Relaxed structures: YScIn2N4

A uniaxial stress strained YScIn2N4 along [001]. Positive strain is tensile. Indices refer to the conventional cell of the ordered crystal (Pmm2). The atoms and the rest of the lattice relaxed, so that the only stress is the imposed one.

YScIn2N4 (Pmm2), relaxed in MS1 (VASP):
{"group": "Pmm2", "cell": {"a": 3.337, "b": 4.733, "c": 6.557}, "sites": [["In", "1a", 0, 0, 0.0076], ["In", "1d", 0.5, 0.5, 0.7506], ["N", "1b", 0, 0.5, 0.0014], ["N", "1b", 0, 0.5, 0.4802], ["N", "1c", 0.5, 0, 0.2519], ["N", "1c", 0.5, 0, 0.7623], ["Sc", "1d", 0.5, 0.5, 0.2412], ["Y", "1a", 0, 0, 0.5046]]}

YScIn2N4 (Pmm2), -1% uniaxial strain along [001], relaxed in r2SCAN (VASP):
{"group": "Pmm2", "cell": {"a": 3.335, "b": 4.74, "c": 6.483}, "sites": [["In", "1a", 0, 0, 0.007], ["In", "1d", 0.5, 0.5, 0.7506], ["N", "1b", 0, 0.5, 0.0012], ["N", "1b", 0, 0.5, 0.4816], ["N", "1c", 0.5, 0, 0.2511], ["N", "1c", 0.5, 0, 0.7623], ["Sc", "1d", 0.5, 0.5, 0.2422], ["Y", "1a", 0, 0, 0.504]]}

YScIn2N4 (Pmm2), -1% uniaxial strain along [001], relaxed in PBEsol (Quantum ESPRESSO):
{"group": "Pmm2", "cell": {"a": 3.323, "b": 4.712, "c": 6.438}, "sites": [["In", "1a", 0, 0, 0.0086], ["In", "1d", 0.5, 0.5, 0.7496], ["N", "1b", 0, 0.5, 0.0011], ["N", "1b", 0, 0.5, 0.4773], ["N", "1c", 0.5, 0, 0.2537], ["N", "1c", 0.5, 0, 0.7625], ["Sc", "1d", 0.5, 0.5, 0.2425], ["Y", "1a", 0, 0, 0.5047]]}

YScIn2N4 (Pmm2), -1% uniaxial strain along [001], relaxed in MS1 (VASP):
{"group": "Pmm2", "cell": {"a": 3.341, "b": 4.752, "c": 6.491}, "sites": [["In", "1a", 0, 0, 0.0071], ["In", "1d", 0.5, 0.5, 0.75], ["N", "1b", 0, 0.5, 0.0015], ["N", "1b", 0, 0.5, 0.4812], ["N", "1c", 0.5, 0, 0.2519], ["N", "1c", 0.5, 0, 0.7622], ["Sc", "1d", 0.5, 0.5, 0.2415], ["Y", "1a", 0, 0, 0.5047]]}

YScIn2N4 (Pmm2), -2% uniaxial strain along [001], relaxed in r2SCAN (VASP):
{"group": "Pmm2", "cell": {"a": 3.339, "b": 4.757, "c": 6.418}, "sites": [["In", "1a", 0, 0, 0.007], ["In", "1d", 0.5, 0.5, 0.7498], ["N", "1b", 0, 0.5, 0.0012], ["N", "1b", 0, 0.5, 0.4822], ["N", "1c", 0.5, 0, 0.2512], ["N", "1c", 0.5, 0, 0.7624], ["Sc", "1d", 0.5, 0.5, 0.2419], ["Y", "1a", 0, 0, 0.5043]]}

YScIn2N4 (Pmm2), -2% uniaxial strain along [001], relaxed in PBEsol (Quantum ESPRESSO):
{"group": "Pmm2", "cell": {"a": 3.328, "b": 4.728, "c": 6.373}, "sites": [["In", "1a", 0, 0, 0.0086], ["In", "1d", 0.5, 0.5, 0.7488], ["N", "1b", 0, 0.5, 0.0011], ["N", "1b", 0, 0.5, 0.478], ["N", "1c", 0.5, 0, 0.2537], ["N", "1c", 0.5, 0, 0.7627], ["Sc", "1d", 0.5, 0.5, 0.2421], ["Y", "1a", 0, 0, 0.505]]}

YScIn2N4 (Pmm2), -2% uniaxial strain along [001], relaxed in MS1 (VASP):
{"group": "Pmm2", "cell": {"a": 3.345, "b": 4.769, "c": 6.426}, "sites": [["In", "1a", 0, 0, 0.0071], ["In", "1d", 0.5, 0.5, 0.7493], ["N", "1b", 0, 0.5, 0.0013], ["N", "1b", 0, 0.5, 0.4817], ["N", "1c", 0.5, 0, 0.2519], ["N", "1c", 0.5, 0, 0.7622], ["Sc", "1d", 0.5, 0.5, 0.2413], ["Y", "1a", 0, 0, 0.505]]}

YScIn2N4 (Pmm2), -3% uniaxial strain along [001], relaxed in r2SCAN (VASP):
{"group": "Pmm2", "cell": {"a": 3.344, "b": 4.774, "c": 6.352}, "sites": [["In", "1a", 0, 0, 0.007], ["In", "1d", 0.5, 0.5, 0.7492], ["N", "1b", 0, 0.5, 0.0011], ["N", "1b", 0, 0.5, 0.4827], ["N", "1c", 0.5, 0, 0.2512], ["N", "1c", 0.5, 0, 0.7624], ["Sc", "1d", 0.5, 0.5, 0.2417], ["Y", "1a", 0, 0, 0.5046]]}

YScIn2N4 (Pmm2), -3% uniaxial strain along [001], relaxed in PBEsol (Quantum ESPRESSO):
{"group": "Pmm2", "cell": {"a": 3.333, "b": 4.744, "c": 6.308}, "sites": [["In", "1a", 0, 0, 0.0086], ["In", "1d", 0.5, 0.5, 0.7481], ["N", "1b", 0, 0.5, 0.0011], ["N", "1b", 0, 0.5, 0.4786], ["N", "1c", 0.5, 0, 0.2538], ["N", "1c", 0.5, 0, 0.7628], ["Sc", "1d", 0.5, 0.5, 0.2417], ["Y", "1a", 0, 0, 0.5054]]}

YScIn2N4 (Pmm2), -3% uniaxial strain along [001], relaxed in MS1 (VASP):
{"group": "Pmm2", "cell": {"a": 3.351, "b": 4.785, "c": 6.36}, "sites": [["In", "1a", 0, 0, 0.0071], ["In", "1d", 0.5, 0.5, 0.7489], ["N", "1b", 0, 0.5, 0.0011], ["N", "1b", 0, 0.5, 0.4821], ["N", "1c", 0.5, 0, 0.2519], ["N", "1c", 0.5, 0, 0.7622], ["Sc", "1d", 0.5, 0.5, 0.2413], ["Y", "1a", 0, 0, 0.5052]]}

YScIn2N4 (Pmm2), -3% uniaxial strain along [001], other dimensions held, relaxed in r2SCAN (VASP):
{"group": "Pmm2", "cell": {"a": 3.332, "b": 4.723, "c": 6.352}, "sites": [["In", "1a", 0, 0, 0.0074], ["In", "1d", 0.5, 0.5, 0.7491], ["N", "1b", 0, 0.5, 0.0008], ["N", "1b", 0, 0.5, 0.4821], ["N", "1c", 0.5, 0, 0.2514], ["N", "1c", 0.5, 0, 0.7626], ["Sc", "1d", 0.5, 0.5, 0.2416], ["Y", "1a", 0, 0, 0.5048]]}

YScIn2N4 (Pmm2), -3% uniaxial strain along [001], other dimensions held, relaxed in PBEsol (Quantum ESPRESSO):
{"group": "Pmm2", "cell": {"a": 3.319, "b": 4.695, "c": 6.308}, "sites": [["In", "1a", 0, 0, 0.0091], ["In", "1d", 0.5, 0.5, 0.7479], ["N", "1b", 0, 0.5, 0.0007], ["N", "1b", 0, 0.5, 0.4779], ["N", "1c", 0.5, 0, 0.254], ["N", "1c", 0.5, 0, 0.7631], ["Sc", "1d", 0.5, 0.5, 0.2416], ["Y", "1a", 0, 0, 0.5057]]}

YScIn2N4 (Pmm2), -3% uniaxial strain along [001], other dimensions held, relaxed in MS1 (VASP):
{"group": "Pmm2", "cell": {"a": 3.337, "b": 4.733, "c": 6.36}, "sites": [["In", "1a", 0, 0, 0.0076], ["In", "1d", 0.5, 0.5, 0.7489], ["N", "1b", 0, 0.5, 0.0008], ["N", "1b", 0, 0.5, 0.4815], ["N", "1c", 0.5, 0, 0.2521], ["N", "1c", 0.5, 0, 0.7625], ["Sc", "1d", 0.5, 0.5, 0.2412], ["Y", "1a", 0, 0, 0.5055]]}
